Relaxed structures: CuSnBiTe3

Films of CuSnBiTe3 with (010) faces were cut to different thicknesses. Each has the bulk's composition, and bare surfaces. Indices refer to the conventional cell of the ordered crystal (P21/m). The in-plane lattice was held at the bulk's, and all atoms relaxed.

The (010) surface of CuSnBiTe3 (P21/m), 4.2 Å film, relaxed in r2SCAN:
12
Lattice="9.8856 -0.0985 0 -2.2956 9.0021 0 0 0 15.127" pbc="T T F"
Te 7.116 4.548 5.873
Te -0.377 1.604 6.227
Bi 5.977 7.346 6.786
Te 4.016 2.289 6.879
Sn -0.232 6.053 6.967
Cu 4.915 4.728 7.167
Cu 2.675 4.176 7.96
Sn 7.822 2.851 8.16
Te 3.574 6.615 8.248
Bi 1.613 1.558 8.341
Te 7.967 7.299 8.9
Te 0.474 4.356 9.254

The (010) surface of CuSnBiTe3 (P21/m), 4.2 Å film, relaxed in PBEsol:
12
Lattice="9.2784 0.0013 0 -2.0643 8.9535 0 0 0 15.127" pbc="T T F"
Te 6.783 4.745 5.68
Te 8.719 1.656 6.395
Bi 5.728 7.475 6.693
Te 3.842 2.319 6.866
Cu 4.648 4.8 7.049
Sn 0.253 5.757 6.974
Cu 2.567 4.155 8.078
Sn 6.961 3.198 8.153
Te 3.372 6.635 8.261
Bi 1.486 1.48 8.434
Te -1.505 7.299 8.732
Te 0.431 4.21 9.447

The (010) surface of CuSnBiTe3 (P21/m), 8.5 Å film, relaxed in r2SCAN:
24
Lattice="9.8856 -0.0985 0 -2.2956 9.0021 0 0 0 19.3769" pbc="T T F"
Te 7.964 0.642 6.327
Te 7.191 5.314 6.308
Te 3.99 2.746 6.423
Sn 2.105 5.089 6.512
Bi 1.096 1.437 6.702
Cu 4.862 5.052 7.21
Sn 7.158 2.943 8.05
Bi 6.481 7.494 8.324
Te 0.462 3.584 8.611
Te -0.418 8.401 8.557
Te 3.403 6.583 8.697
Cu 3.283 3.801 8.752
Cu 4.307 5.103 10.625
Te 4.187 2.321 10.68
Te 8.008 0.502 10.82
Te 7.128 5.319 10.766
Bi 1.109 1.41 11.053
Sn 0.432 5.96 11.327
Cu 2.728 3.851 12.167
Bi 6.494 7.467 12.675
Sn 5.485 3.815 12.865
Te 3.6 6.158 12.953
Te 0.399 3.59 13.069
Te -0.374 8.262 13.05
